Crystal record: MgMn6Ga6 (P6/mmm)

MgMn6Ga6 was derived from MgCo6Ge6 (P6/mmm) by replacing Ge by Ga, then replacing Co by Mn. Relaxed with PBEsol (VASP) in place of PBEsol (Quantum ESPRESSO), this cell has proportions that differ by 3%, so its geometry is uncertain.

Quantum ESPRESSO relaxed the cell in PBEsol, with GBRV 1.5 ultrasoft PBEsol pseudopotentials, cutoffs of 50 Ry for the orbitals and 400 Ry for the density, and Gaussian smearing of 0.1 eV. That geometry also served for PBE (GPAW). A copy was also relaxed with the machine-learned potential MACE-MPA-0.

Computing times, on virtual CPUs of a shared server
Method | k-points | One run
PBEsol (Quantum ESPRESSO) | 8×8×4 | 4.7 min on 16 CPUs
PBE (GPAW) | 8×8×4 | not given
MACE-MPA-0 | n/a | under 1 s on 1 CPU
One run is the wall time to compute the 13-atom cell from scratch, at fixed geometry with those k-points, plus any analysis of its bands, orbitals and charges, which differs between methods.

The density of states is a broadened average over interpolated bands, and can be 20% or more from the value at the Fermi level itself. The formation energy's elemental references include antiferromagnetic fcc Mn. The spins were started parallel, and another order may lie lower.

The crystal is hexagonal (P6/mmm). Its primitive cell in POSCAR format:
MgMn6Ga6
1.0
2.4865 0 4.3067
-4.9729 0 0
0 -8.3017 0
Mg Mn Ga
1 6 6
Direct
0 0 0
0.5 0 0.7527
0 0.5 0.7527
0.5 0.5 0.7527
0 0.5 0.2473
0.5 0 0.2473
0.5 0.5 0.2473
0.6667 0.3333 0.5
0.3333 0.6667 0.5
0.6667 0.3333 0
0 0 0.3241
0 0 0.6759
0.3333 0.6667 0

Formation energy (eV/atom): PBEsol gives −0.069, MACE-MPA-0 gives −0.137
Spin moment per atom (μB): PBEsol gives 0.73, PBE gives 0.57
Volume per atom (Å³): PBEsol gives 13.68, MACE-MPA-0 gives 14.81
Bulk modulus (GPa): MACE-MPA-0 gives 80
Density of states within 0.4 eV of E_F (states/eV per atom): PBEsol gives 1.04, PBE gives 1.03

It has no band gap in PBEsol, and the states at the Fermi level are mainly Mn d. In VASP, PBEsol converged to another spin state.

At 0 K, MACE-MPA-0 finds no imaginary vibration in a supercell of 52 atoms.